Relaxed structures: BN

A uniaxial stress strained BN along [001]. Positive strain is tensile. The atoms and the rest of the lattice relaxed, so that the only stress is the imposed one.

BN (F-43m), +1.2% uniaxial strain along [001], relaxed in PBEsol (Quantum ESPRESSO):
{"group": "I-4m2", "cell": {"a": 2.545, "c": 3.651}, "sites": [["B", "2a", 0, 0, 0], ["N", "2c", 0, 0.5, 0.25]]}

BN (F-43m), +1.2% uniaxial strain along [001], relaxed in PBE (VASP):
{"group": "I-4m2", "cell": {"a": 2.558, "c": 3.668}, "sites": [["B", "2a", 0, 0, 0], ["N", "2c", 0, 0.5, 0.25]]}

BN (F-43m), +2.4% uniaxial strain along [001], relaxed in PBEsol (Quantum ESPRESSO):
{"group": "I-4m2", "cell": {"a": 2.54, "c": 3.694}, "sites": [["B", "2a", 0, 0, 0], ["N", "2c", 0, 0.5, 0.25]]}

BN (F-43m), +2.4% uniaxial strain along [001], relaxed in PBE (VASP):
{"group": "I-4m2", "cell": {"a": 2.553, "c": 3.712}, "sites": [["B", "2a", 0, 0, 0], ["N", "2c", 0, 0.5, 0.25]]}

BN (F-43m), +3.6% uniaxial strain along [001], relaxed in PBEsol (Quantum ESPRESSO):
{"group": "I-4m2", "cell": {"a": 2.536, "c": 3.737}, "sites": [["B", "2a", 0, 0, 0], ["N", "2c", 0, 0.5, 0.25]]}

BN (F-43m), +3.6% uniaxial strain along [001], relaxed in PBE (VASP):
{"group": "I-4m2", "cell": {"a": 2.549, "c": 3.755}, "sites": [["B", "2a", 0, 0, 0], ["N", "2c", 0, 0.5, 0.25]]}

BN (F-43m), +3.6% uniaxial strain along [001], relaxed in r2SCAN (VASP):
{"group": "I-4m2", "cell": {"a": 2.541, "c": 3.743}, "sites": [["B", "2a", 0, 0, 0], ["N", "2c", 0, 0.5, 0.25]]}

BN (F-43m), +3.6% uniaxial strain along [001], other dimensions held, relaxed in PBEsol (Quantum ESPRESSO):
{"group": "I-4m2", "cell": {"a": 2.551, "c": 3.737}, "sites": [["B", "2a", 0, 0, 0], ["N", "2c", 0, 0.5, 0.25]]}

BN (F-43m), +3.6% uniaxial strain along [001], other dimensions held, relaxed in PBE (VASP):
{"group": "I-4m2", "cell": {"a": 2.563, "c": 3.755}, "sites": [["B", "2a", 0, 0, 0], ["N", "2c", 0, 0.5, 0.25]]}

BN (F-43m), +3.6% uniaxial strain along [001], other dimensions held, relaxed in r2SCAN (VASP):
{"group": "I-4m2", "cell": {"a": 2.555, "c": 3.743}, "sites": [["B", "2a", 0, 0, 0], ["N", "2c", 0, 0.5, 0.25]]}
